Trigonal Ga2As2STe5 from first principles

This crystal was derived from Bi2Sb2STe5 (R3m; itself made from Bi2Te3 by substitution) by replacing Sb by As, then replacing Bi by Ga.

r2SCAN+rVV10: meta-GGA DFT (our DFT code), gave the structure
rVV10: plane-wave DFT (our DFT code), relaxed for itself
LDA: plane-wave DFT (VASP), at the r2SCAN+rVV10 geometry
BEEF-vdW: plane-wave DFT (VASP), relaxed for itself

Computing times, on virtual CPUs of a shared AMD EPYC server
Method | k-points | One run
r2SCAN+rVV10 (our DFT code) | 9×9×9 | 3.6 min on 2 CPUs
rVV10 (our DFT code) | 9×9×9 | 3.5 min on 1 CPU
LDA (VASP) | 9×9×9 | not given
BEEF-vdW (VASP) | 9×9×9 | not given
r2SCAN (our DFT code) | 9×9×9 | 97 s on 2 CPUs
One run is the wall time to compute the 10-atom cell from scratch, at fixed geometry with those k-points, plus any analysis of its bands, orbitals and charges, which differs between methods.

The formation energy's elemental references include the S8 molecule. BEEF-vdW is a GGA with nonlocal correlation for dispersion forces, fitted with surface chemistry in mind. The density of states is a broadened average over interpolated bands, and can be 20% or more from the value at the Fermi level itself.

Property | r2SCAN+rVV10 | rVV10 | LDA | BEEF-vdW
Formation energy (eV/atom) | −0.141 | −0.106 | n/a | −0.091
Volume per atom (Å³) | 26.19 | 27.36 | n/a | 28.01
Density of states at E_F (states/eV per atom) | 0.19 | 0.33 | 0.28 | 0.26
Highest phonon at Γ (cm⁻¹) | 255 | 221 | n/a | n/a

It has no band gap in r2SCAN+rVV10, and the states at the Fermi level are mainly Te p.

At 0 K, r2SCAN+rVV10 finds it unstable, with imaginary vibration at the zone centre (down to 29i cm⁻¹).

The crystal is trigonal (R3m). Its primitive cell in fractional coordinates:
a, b, c = 3.94, 3.94, 19.616 Å; α, β, γ = 90°, 95.76°, 120°
S 0.2243 0.1122 0.3365
As 0.4015 0.7008 0.1023
As 0.3894 0.1947 0.5841
Te 0.2232 0.6116 0.8348
Te 0.0027 0.0013 0.004
Te 0.778 0.889 0.667
Te 0.9912 0.4956 0.4868
Te 0.7901 0.3951 0.1852
Ga 0.5937 0.7969 0.3906
Ga 0.6059 0.3029 0.9088